Relaxed structures: HfPt2SSe5

A uniaxial stress strained a sheet of HfPt2SSe5 along a shortest lattice vector. Positive strain is tensile. The atoms and the rest of the lattice relaxed, so that the only stress is the imposed one.

A sheet of HfPt2SSe5, relaxed in PBE (GPAW):
9
Lattice="-1.8642 -9.3442 0 3.7283 0 0 0 0 16.187" pbc="T T F"
Se 0 -8.446 6.462
Se 1.864 -5.181 6.664
Se 0 -2.031 6.772
Pt 1.864 -9.221 8.057
Pt 1.864 -3.087 8.103
Hf 0 -6.469 8.183
Se 1.864 -0.927 9.403
Se 0 -4.051 9.517
S 1.864 -7.308 9.662

A sheet of HfPt2SSe5, -2% uniaxial strain along a shortest lattice vector, relaxed in PBE (GPAW):
9
Lattice="-1.8269 -9.3922 0 3.6537 0 0 0 0 16.187" pbc="T T F"
Se 0 -8.469 6.439
Se 1.827 -5.191 6.66
Se 0 -2.023 6.759
Pt 1.827 -9.266 8.055
Pt 1.827 -3.103 8.107
Hf 0 -6.508 8.178
Se 1.827 -0.946 9.416
Se 0 -4.093 9.535
S 1.827 -7.362 9.675

A sheet of HfPt2SSe5, -1% uniaxial strain along a shortest lattice vector, relaxed in PBE (GPAW):
9
Lattice="-1.8455 -9.3682 0 3.691 0 0 0 0 16.187" pbc="T T F"
Se 0 -8.458 6.451
Se 1.846 -5.186 6.661
Se 0 -2.028 6.766
Pt 1.846 -9.244 8.056
Pt 1.846 -3.095 8.105
Hf 0 -6.487 8.18
Se 1.846 -0.937 9.41
Se 0 -4.072 9.527
S 1.846 -7.334 9.668

A sheet of HfPt2SSe5, +1% uniaxial strain along a shortest lattice vector, relaxed in PBE (GPAW):
9
Lattice="-1.8828 -9.3206 0 3.7656 0 0 0 0 16.187" pbc="T T F"
Se 0 -8.434 6.472
Se 1.883 -5.176 6.667
Se 0 -2.034 6.779
Pt 1.883 -9.199 8.058
Pt 1.883 -3.079 8.102
Hf 0 -6.451 8.187
Se 1.883 -0.919 9.397
Se 0 -4.03 9.508
S 1.883 -7.282 9.655

A sheet of HfPt2SSe5, +2% uniaxial strain along a shortest lattice vector, relaxed in PBE (GPAW):
9
Lattice="-1.9014 -9.2974 0 3.8029 0 0 0 0 16.187" pbc="T T F"
Se 0 -8.422 6.483
Se 1.901 -5.171 6.67
Se 0 -2.037 6.785
Pt 1.901 -9.178 8.059
Pt 1.901 -3.071 8.1
Hf 0 -6.433 8.19
Se 1.901 -0.91 9.391
Se 0 -4.01 9.499
S 1.901 -7.256 9.648

A sheet of HfPt2SSe5, +2% uniaxial strain along a shortest lattice vector, other dimensions held, relaxed in PBE (GPAW):
9
Lattice="-1.9014 -9.3442 0 3.8029 0 0 0 0 16.187" pbc="T T F"
Se 0 -8.46 6.488
Se 1.901 -5.192 6.677
Se 0 -2.043 6.787
Pt 1.901 -9.228 8.059
Pt 1.901 -3.085 8.099
Hf 0 -6.464 8.19
Se 1.901 -0.919 9.387
Se 0 -4.033 9.492
S 1.901 -7.299 9.643
